Relaxed structures: CaPdIn

One point defect at a time was put into CaPdIn: Pd vacancy (next to 3 Ca and 6 In); N interstitial; H interstitial. The perfect cell has 27 atoms. Its lattice was held, and the atoms relaxed.

CaPdIn (P31m), relaxed in r2SCAN:
{"group": "P31m", "cell": {"a": 7.572, "c": 4.077}, "sites": [["Ca", "3c", 0, 0.592, 0.0003], ["In", "3c", 0, 0.2553, 0.5], ["Pd", "1a", 0, 0, 0.9999], ["Pd", "2b", "1/3", "2/3", 0.4996]]}

CaPdIn (P31m), relaxed in PBEsol:
{"group": "P31m", "cell": {"a": 7.507, "c": 4.037}, "sites": [["Ca", "3c", 0, 0.4074, 0.9997], ["In", "3c", 0, 0.7435, 0.5], ["Pd", "1a", 0, 0, 0.0001], ["Pd", "2b", "1/3", "2/3", 0.5004]]}

A neutral Pd vacancy (next to 3 Ca and 6 In) in CaPdIn (P31m), 27-atom cell, relaxed in r2SCAN:
{"group": "R3m", "cell": {"a": 13.115, "c": 12.231}, "sites": [["Ca", "9b", 0.1925, 0.3849, 0.6676], ["Ca", "9b", 0.1981, 0.3963, 0.3372], ["Ca", "9b", 0.1999, 0.3998, 0.9956], ["In", "9b", 0.0809, 0.1618, 0.4991], ["In", "9b", 0.0837, 0.1673, 0.8469], ["In", "9b", 0.0863, 0.1727, 0.1547], ["Pd", "3a", 0, 0, 0.3185], ["Pd", "3a", 0, 0, 0.6779], ["Pd", "18c", 0.0032, 0.3363, 0.1667]]}

A neutral Pd vacancy (next to 3 Ca and 6 In) in CaPdIn (P31m), 27-atom cell, relaxed in PBEsol:
{"group": "R3m", "cell": {"a": 13.003, "c": 12.11}, "sites": [["Ca", "9b", 0.1927, 0.3854, 0.6674], ["Ca", "9b", 0.198, 0.3961, 0.3367], ["Ca", "9b", 0.1999, 0.3999, 0.9961], ["In", "9b", 0.0816, 0.1633, 0.4994], ["In", "9b", 0.084, 0.168, 0.8461], ["In", "9b", 0.0861, 0.1721, 0.155], ["Pd", "3a", 0, 0, 0.3202], ["Pd", "3a", 0, 0, 0.6772], ["Pd", "18c", 0.0026, 0.3357, 0.1668]]}

A neutral N interstitial in CaPdIn (P31m), 27-atom cell, relaxed in r2SCAN:
28
Lattice="7.5718 0 4.0769 -3.7859 6.5574 4.0769 -3.7859 -6.5574 4.0769" pbc="T T T"
In 0.925 -1.58 2.139
In -1.852 0.024 2.054
In 0.925 1.627 2.14
Ca -1.578 -2.71 4.088
Ca -1.578 2.757 4.089
Ca 3.025 0.024 4.224
Pd -0.034 0.024 4.276
Pd -3.847 -2.252 6.035
Pd 3.851 -2.263 6.049
In -2.127 0.023 5.995
Pd -3.847 2.299 6.035
Pd 3.851 2.31 6.049
In 1.039 -1.807 6.087
In 1.039 1.854 6.087
Pd -0.125 -4.322 6.29
Pd -0.125 4.369 6.29
Pd 0.196 0.023 7.902
Ca 3.129 0.023 7.995
Ca 2.295 -3.89 8.149
Ca 2.296 3.938 8.149
Ca -1.653 -2.381 8.155
Ca -4.426 0.024 8.19
N -2.073 0.024 8.198
Ca -1.653 2.427 8.155
In 1.007 -1.568 10.073
In 1.007 1.614 10.072
In -2.101 0.024 10.378
Pd 0.032 0.024 12.158

A neutral N interstitial in CaPdIn (P31m), 27-atom cell, relaxed in PBEsol:
28
Lattice="7.5073 0 4.0368 -3.7536 6.5015 4.0368 -3.7536 -6.5015 4.0368" pbc="T T T"
In -1.866 0.023 2.017
In 0.931 -1.59 2.1
In 0.932 1.636 2.101
Ca -1.556 -2.684 4.038
Ca -1.556 2.73 4.037
Pd -0.03 0.023 4.18
Ca 2.989 0.023 4.164
In -2.086 0.024 5.915
Pd -3.806 -2.216 5.969
Pd 3.805 -2.225 5.985
In 1.014 -1.766 6.031
In 1.014 1.813 6.03
Pd -3.806 2.263 5.969
Pd 3.805 2.272 5.984
Pd -0.109 -4.278 6.238
Pd -0.109 4.324 6.237
Pd 0.156 0.025 7.876
Ca 3.092 0.024 7.929
Pd -7.458 0.023 8.024
Ca 2.273 -3.845 8.069
Ca -1.647 -2.375 8.083
Ca -4.368 0.023 8.112
N -2.046 0.024 8.116
Ca -1.647 2.423 8.084
Ca 2.273 3.891 8.068
In 0.993 -1.572 9.991
In 0.993 1.619 9.992
In -2.066 0.023 10.298

A neutral H interstitial in CaPdIn (P31m), 27-atom cell, relaxed in r2SCAN:
{"group": "R3", "cell": {"a": 13.115, "c": 12.231}, "sites": [["Ca", "9b", 0.1941, 0.1332, 0.6623], ["Ca", "9b", 0.1944, 0.1339, 0.3279], ["Ca", "9b", 0.1945, 0.7284, 0.662], ["H", "3a", 0, 0, 0.9956], ["In", "9b", 0.0832, 0.5026, 0.8285], ["In", "9b", 0.0841, 0.5031, 0.1614], ["In", "9b", 0.0842, 0.5032, 0.4957], ["Pd", "3a", 0, 0, 0.1527], ["Pd", "3a", 0, 0, 0.4949], ["Pd", "3a", 0, 0, 0.8383], ["Pd", "9b", 0, 0.3332, 0.9952], ["Pd", "9b", 0.0007, 0.667, 0.162]]}

A neutral H interstitial in CaPdIn (P31m), 27-atom cell, relaxed in PBEsol:
{"group": "R3", "cell": {"a": 13.003, "c": 12.11}, "sites": [["Ca", "9b", 0.1939, 0.7295, 0.0056], ["Ca", "9b", 0.1948, 0.1334, 0.0058], ["Ca", "9b", 0.1949, 0.1339, 0.6711], ["H", "3a", 0, 0, 0.339], ["In", "9b", 0.084, 0.5036, 0.1714], ["In", "9b", 0.0851, 0.5041, 0.5048], ["In", "9b", 0.0852, 0.5043, 0.8397], ["Pd", "3a", 0, 0, 0.1827], ["Pd", "3a", 0, 0, 0.4953], ["Pd", "3a", 0, 0, 0.8382], ["Pd", "9b", 0.0004, 0.3335, 0.672], ["Pd", "9b", 0.0009, 0.6668, 0.5055]]}
